Relaxed structures: NiAs

Biaxial strain was applied to NiAs in the (10-10) plane. Positive strain is tensile. The atoms and the rest of the lattice relaxed, so that the only stress is the imposed one.

NiAs (P63/mmc), relaxed in r2SCAN (VASP):
{"group": "P6_3/mmc", "cell": {"a": 3.602, "c": 5.009}, "sites": [["As", "2c", "1/3", "2/3", 0.25], ["Ni", "2a", 0, 0, 0]]}

NiAs (P63/mmc), relaxed in WC (GPAW):
{"group": "P6_3/mmc", "cell": {"a": 3.615, "c": 4.961}, "sites": [["As", "2c", "1/3", "2/3", 0.25], ["Ni", "2a", 0, 0, 0]]}

NiAs (P63/mmc), relaxed in revTPSS (VASP):
{"group": "P6_3/mmc", "cell": {"a": 3.592, "c": 4.955}, "sites": [["As", "2c", "1/3", "2/3", 0.25], ["Ni", "2a", 0, 0, 0]]}

NiAs (P63/mmc), -1.5% biaxial strain in the (10-10) plane, relaxed in r2SCAN (VASP):
{"group": "Cmcm", "cell": {"a": 3.548, "b": 6.344, "c": 4.933}, "sites": [["As", "4c", 0, 0.3289, 0.75], ["Ni", "4a", 0, 0, 0]]}

NiAs (P63/mmc), -1.5% biaxial strain in the (10-10) plane, relaxed in PBEsol (VASP):
{"group": "Cmcm", "cell": {"a": 3.548, "b": 6.358, "c": 4.869}, "sites": [["As", "4c", 0, 0.3284, 0.75], ["Ni", "4a", 0, 0, 0]]}

NiAs (P63/mmc), -1.5% biaxial strain in the (10-10) plane, relaxed in WC (GPAW):
{"group": "Cmcm", "cell": {"a": 3.56, "b": 6.376, "c": 4.886}, "sites": [["As", "4c", 0, 0.3288, 0.75], ["Ni", "4a", 0, 0, 0]]}

NiAs (P63/mmc), -1.5% biaxial strain in the (10-10) plane, relaxed in revTPSS (VASP):
{"group": "Cmcm", "cell": {"a": 3.538, "b": 6.343, "c": 4.881}, "sites": [["As", "4c", 0, 0.3282, 0.75], ["Ni", "4a", 0, 0, 0]]}

NiAs (P63/mmc), -1.5% biaxial strain in the (10-10) plane, relaxed in LDA (CP2K):
{"group": "Cmcm", "cell": {"a": 3.531, "b": 6.333, "c": 4.779}, "sites": [["As", "4c", 0, 0.3282, 0.75], ["Ni", "4a", 0, 0, 0]]}

NiAs (P63/mmc), +1.5% biaxial strain in the (10-10) plane, relaxed in r2SCAN (VASP):
{"group": "Cmcm", "cell": {"a": 3.656, "b": 6.144, "c": 5.084}, "sites": [["As", "4c", 0, 0.3371, 0.75], ["Ni", "4a", 0, 0, 0]]}

NiAs (P63/mmc), +1.5% biaxial strain in the (10-10) plane, relaxed in PBEsol (VASP):
{"group": "Cmcm", "cell": {"a": 3.656, "b": 6.129, "c": 5.017}, "sites": [["As", "4c", 0, 0.3379, 0.75], ["Ni", "4a", 0, 0, 0]]}

NiAs (P63/mmc), +1.5% biaxial strain in the (10-10) plane, relaxed in WC (GPAW):
{"group": "Cmcm", "cell": {"a": 3.669, "b": 6.154, "c": 5.035}, "sites": [["As", "4c", 0, 0.3375, 0.75], ["Ni", "4a", 0, 0, 0]]}

NiAs (P63/mmc), +1.5% biaxial strain in the (10-10) plane, relaxed in revTPSS (VASP):
{"group": "Cmcm", "cell": {"a": 3.645, "b": 6.111, "c": 5.029}, "sites": [["As", "4c", 0, 0.3379, 0.75], ["Ni", "4a", 0, 0, 0]]}

NiAs (P63/mmc), +1.5% biaxial strain in the (10-10) plane, relaxed in LDA (CP2K):
{"group": "Cmcm", "cell": {"a": 3.639, "b": 6.095, "c": 4.925}, "sites": [["As", "4c", 0, 0.3382, 0.75], ["Ni", "4a", 0, 0, 0]]}

NiAs (P63/mmc), +3% biaxial strain in the (10-10) plane, relaxed in r2SCAN (VASP):
{"group": "Cmcm", "cell": {"a": 3.71, "b": 6.058, "c": 5.159}, "sites": [["As", "4c", 0, 0.3404, 0.75], ["Ni", "4a", 0, 0, 0]]}

NiAs (P63/mmc), +3% biaxial strain in the (10-10) plane, relaxed in PBEsol (VASP):
{"group": "Cmcm", "cell": {"a": 3.71, "b": 6.033, "c": 5.091}, "sites": [["As", "4c", 0, 0.3417, 0.75], ["Ni", "4a", 0, 0, 0]]}

NiAs (P63/mmc), +3% biaxial strain in the (10-10) plane, relaxed in WC (GPAW):
{"group": "Cmcm", "cell": {"a": 3.723, "b": 6.056, "c": 5.109}, "sites": [["As", "4c", 0, 0.3411, 0.75], ["Ni", "4a", 0, 0, 0]]}

NiAs (P63/mmc), +3% biaxial strain in the (10-10) plane, relaxed in revTPSS (VASP):
{"group": "Cmcm", "cell": {"a": 3.699, "b": 6.012, "c": 5.104}, "sites": [["As", "4c", 0, 0.342, 0.75], ["Ni", "4a", 0, 0, 0]]}

NiAs (P63/mmc), +3% biaxial strain in the (10-10) plane, relaxed in LDA (CP2K):
{"group": "Cmcm", "cell": {"a": 3.693, "b": 5.992, "c": 4.997}, "sites": [["As", "4c", 0, 0.3421, 0.75], ["Ni", "4a", 0, 0, 0]]}

NiAs (P63/mmc), +3% biaxial strain in the (10-10) plane, other dimensions held, relaxed in r2SCAN (VASP):
{"group": "Cmcm", "cell": {"a": 3.71, "b": 6.239, "c": 5.159}, "sites": [["As", "4c", 0, 0.3368, 0.75], ["Ni", "4a", 0, 0, 0]]}

NiAs (P63/mmc), +3% biaxial strain in the (10-10) plane, other dimensions held, relaxed in PBEsol (VASP):
{"group": "Cmcm", "cell": {"a": 3.71, "b": 6.239, "c": 5.091}, "sites": [["As", "4c", 0, 0.3372, 0.75], ["Ni", "4a", 0, 0, 0]]}

NiAs (P63/mmc), +3% biaxial strain in the (10-10) plane, other dimensions held, relaxed in WC (GPAW):
{"group": "Cmcm", "cell": {"a": 3.723, "b": 6.261, "c": 5.109}, "sites": [["As", "4c", 0, 0.3368, 0.75], ["Ni", "4a", 0, 0, 0]]}

NiAs (P63/mmc), +3% biaxial strain in the (10-10) plane, other dimensions held, relaxed in revTPSS (VASP):
{"group": "Cmcm", "cell": {"a": 3.699, "b": 6.221, "c": 5.104}, "sites": [["As", "4c", 0, 0.3373, 0.75], ["Ni", "4a", 0, 0, 0]]}

NiAs (P63/mmc), +3% biaxial strain in the (10-10) plane, other dimensions held, relaxed in LDA (CP2K):
{"group": "Cmcm", "cell": {"a": 3.693, "b": 6.21, "c": 4.997}, "sites": [["As", "4c", 0, 0.3374, 0.75], ["Ni", "4a", 0, 0, 0]]}
